Relaxed structures: HfZrO4

A uniaxial stress strained HfZrO4 along [100]. Positive strain is tensile. Indices refer to the conventional cell of the ordered crystal (Pmmn). On the tetragonal axes of the simpler crystal in which Zr and Hf aren't told apart, [100] is of the type <100>. The atoms and the rest of the lattice relaxed, so that the only stress is the imposed one.

HfZrO4 (Pmmn), relaxed in PBE (VASP):
{"group": "Pmmn", "origin": 2, "cell": {"a": 3.605, "b": 3.606, "c": 10.509}, "sites": [["Hf", "2a", 0.25, 0.25, 0.6242], ["O", "2b", 0.25, 0.75, 0.0279], ["O", "2b", 0.25, 0.75, 0.2797], ["O", "2b", 0.25, 0.75, 0.5279], ["O", "2b", 0.25, 0.75, 0.776], ["Zr", "2a", 0.25, 0.25, 0.1258]]}

HfZrO4 (Pmmn), -1% uniaxial strain along [100], relaxed in PBE (VASP):
{"group": "Pmmn", "origin": 2, "cell": {"a": 3.569, "b": 3.628, "c": 10.52}, "sites": [["Hf", "2a", 0.25, 0.25, 0.6234], ["O", "2b", 0.25, 0.75, 0.028], ["O", "2b", 0.25, 0.75, 0.2793], ["O", "2b", 0.25, 0.75, 0.528], ["O", "2b", 0.25, 0.75, 0.7756], ["Zr", "2a", 0.25, 0.25, 0.1251]]}

HfZrO4 (Pmmn), -0.5% uniaxial strain along [100], relaxed in PBE (VASP):
{"group": "Pmmn", "origin": 2, "cell": {"a": 3.587, "b": 3.617, "c": 10.514}, "sites": [["Hf", "2a", 0.25, 0.25, 0.6238], ["O", "2b", 0.25, 0.75, 0.0279], ["O", "2b", 0.25, 0.75, 0.2795], ["O", "2b", 0.25, 0.75, 0.5279], ["O", "2b", 0.25, 0.75, 0.7758], ["Zr", "2a", 0.25, 0.25, 0.1255]]}

HfZrO4 (Pmmn), +0.5% uniaxial strain along [100], relaxed in PBE (VASP):
{"group": "Pmmn", "origin": 2, "cell": {"a": 3.595, "b": 3.623, "c": 10.506}, "sites": [["Hf", "2a", 0.25, 0.25, 0.3755], ["O", "2b", 0.25, 0.75, 0.0278], ["O", "2b", 0.25, 0.75, 0.2799], ["O", "2b", 0.25, 0.75, 0.5278], ["O", "2b", 0.25, 0.75, 0.7762], ["Zr", "2a", 0.25, 0.25, 0.8738]]}

HfZrO4 (Pmmn), +1% uniaxial strain along [100], relaxed in PBE (VASP):
{"group": "Pmmn", "origin": 2, "cell": {"a": 3.584, "b": 3.641, "c": 10.503}, "sites": [["Hf", "2a", 0.25, 0.25, 0.3751], ["O", "2b", 0.25, 0.75, 0.0278], ["O", "2b", 0.25, 0.75, 0.2801], ["O", "2b", 0.25, 0.75, 0.5278], ["O", "2b", 0.25, 0.75, 0.7765], ["Zr", "2a", 0.25, 0.25, 0.8735]]}

HfZrO4 (Pmmn), +1% uniaxial strain along [100], other dimensions held, relaxed in PBE (VASP):
{"group": "Pmmn", "origin": 2, "cell": {"a": 3.606, "b": 3.641, "c": 10.509}, "sites": [["Hf", "2a", 0.25, 0.25, 0.3754], ["O", "2b", 0.25, 0.75, 0.0284], ["O", "2b", 0.25, 0.75, 0.2805], ["O", "2b", 0.25, 0.75, 0.5284], ["O", "2b", 0.25, 0.75, 0.7769], ["Zr", "2a", 0.25, 0.25, 0.8737]]}
